Relaxed structures: SnZrN2

In SnZrN2, every Sn atom was replaced by Mg or Zn. Each began in the structure of SnZrN2, and the atoms and the lattice relaxed within its symmetry.

ZnZrN2 (Ima2), unstable to distortion according to a learned potential, relaxed in PBEsol (VASP):
{"group": "Ima2", "cell": {"a": 5.97, "b": 8.067, "c": 5.843}, "sites": [["N", "4a", 0, 0, 0.4271], ["N", "4b", 0.25, 0.1379, 0.905], ["Zn", "4b", 0.25, 0.5172, 0.1633], ["Zr", "4b", 0.25, 0.1319, 0.2546]]}

ZnZrN2 (Ima2), held on the lattice of SnZrN2, relaxed in PBEsol (VASP):
{"group": "Ima2", "cell": {"a": 6.004, "b": 8.019, "c": 5.616}, "sites": [["N", "4a", 0, 0, 0.5706], ["N", "4b", 0.25, 0.6333, 0.6016], ["Zn", "4b", 0.25, 0.0347, 0.3345], ["Zr", "4b", 0.25, 0.6329, 0.2432]]}
